Relaxed structures: TaRu3

One point defect at a time was put into TaRu3: Ta vacancy; Ru vacancy; O interstitial. The perfect cell has 32 atoms. Its lattice was held, and the atoms relaxed.

A neutral Ta vacancy in TaRu3 (Pm-3m), 32-atom cell, relaxed in PBEsol (VASP):
{"group": "Pm-3m", "cell": {"a": 7.71}, "sites": [["Ru", "12i", 0, 0.2407, 0.2407], ["Ru", "12j", 0.2511, 0.2511, 0.5], ["Ta", "1b", 0.5, 0.5, 0.5], ["Ta", "3c", 0, 0.5, 0.5], ["Ta", "3d", 0, 0, 0.5]]}

A neutral Ru vacancy in TaRu3 (Pm-3m), 32-atom cell, relaxed in PBEsol (VASP):
{"group": "P4/mmm", "cell": {"a": 7.71, "c": 7.71}, "sites": [["Ru", "1b", 0, 0, 0.5], ["Ru", "1c", 0.5, 0.5, 0], ["Ru", "1d", 0.5, 0.5, 0.5], ["Ru", "2e", 0, 0.5, 0.5], ["Ru", "2f", 0, 0.5, 0], ["Ru", "8s", 0, 0.2467, 0.2514], ["Ru", "8t", 0.2504, 0.5, 0.2474], ["Ta", "4j", 0.2469, 0.2469, 0], ["Ta", "4k", 0.2531, 0.2531, 0.5]]}

A neutral O interstitial in TaRu3 (Pm-3m), 32-atom cell, relaxed in PBEsol (VASP):
{"group": "P4/mmm", "cell": {"a": 7.71, "c": 7.71}, "sites": [["O", "1a", 0, 0, 0], ["Ru", "4l", 0, 0.2657, 0], ["Ru", "4m", 0, 0.2547, 0.5], ["Ru", "4n", 0.2455, 0.5, 0], ["Ru", "4o", 0.2504, 0.5, 0.5], ["Ru", "8r", 0.252, 0.252, 0.2512], ["Ta", "2g", 0, 0, 0.2731], ["Ta", "2h", 0.5, 0.5, 0.2488], ["Ta", "4i", 0, 0.5, 0.2537]]}
